Relaxed structures: La2O3

In La2O3, one La atom in 16 (site 1 of 2) was replaced by Sr or Gd. All runs used one cell of 40 atoms, in which the atoms and the lattice relaxed.

La2O3 (Ia-3), relaxed in PBEsol (VASP):
{"group": "Ia-3", "cell": {"a": 11.275}, "sites": [["La", "8b", 0.25, 0.25, 0.25], ["La", "24d", 0, 0.25, 0.4711], ["O", "48e", 0.1113, 0.1475, 0.6215]]}

La2O3 (Ia-3), relaxed in PBEsol+D3 (SIESTA):
{"group": "Ia-3", "cell": {"a": 11.281}, "sites": [["La", "8b", 0.25, 0.25, 0.25], ["La", "24d", 0, 0.25, 0.4708], ["O", "48e", 0.1117, 0.1474, 0.6212]]}

Sr substituting for La (site 1 of 2) in La2O3 (Ia-3), 1 in 16, spin-polarized, relaxed in PBEsol (VASP):
{"group": "R-3", "cell": {"a": 15.945, "c": 9.777}, "sites": [["La", "9d", 0, 0.5, 0.5], ["La", "18f", 0.0087, 0.7692, 0.5195], ["La", "18f", 0.0745, 0.1767, 0.1477], ["O", "18f", 0.0008, 0.7314, 0.7596], ["O", "18f", 0.0051, 0.4844, 0.2548], ["O", "18f", 0.0691, 0.1635, 0.8943], ["O", "18f", 0.0759, 0.9116, 0.387], ["Sr", "3b", 0, 0, 0.5]]}

Sr substituting for La (site 1 of 2) in La2O3 (Ia-3), 1 in 16, spin-polarized, relaxed in r2SCAN (VASP):
{"group": "R-3", "cell": {"a": 16.076, "c": 9.857}, "sites": [["La", "9d", 0, 0.5, 0.5], ["La", "18f", 0.0088, 0.7692, 0.5194], ["La", "18f", 0.0744, 0.1767, 0.1477], ["O", "18f", 0.0008, 0.731, 0.7598], ["O", "18f", 0.0052, 0.484, 0.2549], ["O", "18f", 0.0687, 0.1633, 0.8937], ["O", "18f", 0.0757, 0.9117, 0.3866], ["Sr", "3b", 0, 0, 0.5]]}

Sr substituting for La (site 1 of 2) in La2O3 (Ia-3), 1 in 16, spin-polarized, relaxed in PBEsol+D3 (SIESTA):
{"group": "R-3", "cell": {"a": 15.945, "c": 9.787}, "sites": [["La", "9e", 0, 0.5, 0], ["La", "18f", 0.009, 0.7696, 0.0198], ["La", "18f", 0.0743, 0.1768, 0.6474], ["O", "18f", 0.0006, 0.7316, 0.2598], ["O", "18f", 0.0056, 0.4849, 0.7548], ["O", "18f", 0.0691, 0.1637, 0.395], ["O", "18f", 0.0759, 0.9127, 0.8872], ["Sr", "3a", 0, 0, 0]]}

Gd substituting for La (site 1 of 2) in La2O3 (Ia-3), 1 in 16, spin-polarized, relaxed in PBEsol (VASP):
{"group": "R-3", "cell": {"a": 15.879, "c": 9.76}, "sites": [["Gd", "3b", 0, 0, 0.5], ["La", "9d", 0, 0.5, 0.5], ["La", "18f", 0.0105, 0.7717, 0.5186], ["La", "18f", 0.0735, 0.1756, 0.1486], ["O", "18f", 0.0003, 0.268, 0.2435], ["O", "18f", 0.0059, 0.4844, 0.2527], ["O", "18f", 0.0693, 0.1643, 0.8959], ["O", "18f", 0.0713, 0.9201, 0.3903]]}
